Relaxed structures: NbW2Mo3C6

The amount of B in NbW2Mo3C6 was varied, by putting it in place of one C atom (site 2 of 6) in cells of 36 and 12 atoms. In each cell the atoms and the lattice relaxed.

NbW2Mo3C6 (P3m1), relaxed in PBE (Quantum ESPRESSO):
{"group": "P3m1", "cell": {"a": 2.936, "c": 17.066}, "sites": [["C", "1c", "2/3", "1/3", 0.0806], ["C", "1c", "2/3", "1/3", 0.245], ["C", "1c", "2/3", "1/3", 0.4221], ["C", "1c", "2/3", "1/3", 0.5853], ["C", "1c", "2/3", "1/3", 0.751], ["C", "1c", "2/3", "1/3", 0.916], ["Mo", "1a", 0, 0, 0.5015], ["Mo", "1a", 0, 0, 0.8337], ["Mo", "1a", 0, 0, 0.9987], ["Nb", "1a", 0, 0, 0.3336], ["W", "1a", 0, 0, 0.1649], ["W", "1a", 0, 0, 0.6676]]}

B substituting for C (site 2 of 6) in NbW2Mo3C6 (P3m1), 5.56% B, relaxed in r2SCAN (VASP):
{"group": "P31m", "cell": {"a": 5.09, "c": 17.078}, "sites": [["B", "1a", 0, 0, 0.2452], ["C", "1a", 0, 0, 0.0806], ["C", "1a", 0, 0, 0.4225], ["C", "1a", 0, 0, 0.5861], ["C", "1a", 0, 0, 0.7508], ["C", "1a", 0, 0, 0.9153], ["C", "2b", "1/3", "2/3", 0.0792], ["C", "2b", "1/3", "2/3", 0.2446], ["C", "2b", "1/3", "2/3", 0.4234], ["C", "2b", "1/3", "2/3", 0.586], ["C", "2b", "1/3", "2/3", 0.7508], ["C", "2b", "1/3", "2/3", 0.9155], ["Mo", "3c", 0, 0.3327, 0.9984], ["Mo", "3c", 0, 0.3328, 0.502], ["Mo", "3c", 0, 0.3334, 0.8335], ["Nb", "3c", 0, 0.3368, 0.3342], ["W", "3c", 0, 0.3334, 0.6678], ["W", "3c", 0, 0.3374, 0.1643]]}

B substituting for C (site 2 of 6) in NbW2Mo3C6 (P3m1), 5.56% B, relaxed in PBE (Quantum ESPRESSO):
{"group": "P31m", "cell": {"a": 5.093, "c": 17.11}, "sites": [["B", "1a", 0, 0, 0.2455], ["C", "1a", 0, 0, 0.0804], ["C", "1a", 0, 0, 0.4225], ["C", "1a", 0, 0, 0.5859], ["C", "1a", 0, 0, 0.751], ["C", "1a", 0, 0, 0.9154], ["C", "2b", "1/3", "2/3", 0.079], ["C", "2b", "1/3", "2/3", 0.2448], ["C", "2b", "1/3", "2/3", 0.4234], ["C", "2b", "1/3", "2/3", 0.5857], ["C", "2b", "1/3", "2/3", 0.751], ["C", "2b", "1/3", "2/3", 0.9156], ["Mo", "3c", 0, 0.3327, 0.9982], ["Mo", "3c", 0, 0.3328, 0.5021], ["Mo", "3c", 0, 0.3334, 0.8335], ["Nb", "3c", 0, 0.3369, 0.3343], ["W", "3c", 0, 0.3334, 0.6679], ["W", "3c", 0, 0.3374, 0.1641]]}

B substituting for C (site 2 of 6) in NbW2Mo3C6 (P3m1), 16.7% B, relaxed in r2SCAN (VASP):
12
Lattice="2.9257 0 0 -1.4628 2.5337 0 0 0 17.4695" pbc="T T T"
C 1.463 0.845 1.316
W 0 0 2.703
B 1.463 0.845 4.297
Nb 0 0 6
C 1.463 0.845 7.481
Mo 0 0 8.86
C 1.463 0.845 10.284
W 0 0 11.691
C 1.463 0.845 13.114
Mo 0 0 14.52
C 1.463 0.845 15.948
Mo 0 0 17.341

B substituting for C (site 2 of 6) in NbW2Mo3C6 (P3m1), 16.7% B, relaxed in PBE (Quantum ESPRESSO):
12
Lattice="2.9294 0 0 -1.4647 2.5369 0 0 0 17.4625" pbc="T T T"
C 1.465 0.846 1.316
W 0 0 2.712
B 1.465 0.846 4.295
Nb 0 0 5.987
C 1.465 0.846 7.471
Mo 0 0 8.85
C 1.465 0.846 10.272
W 0 0 11.686
C 1.465 0.846 13.113
Mo 0 0 14.52
C 1.465 0.846 15.944
Mo 0 0 17.34
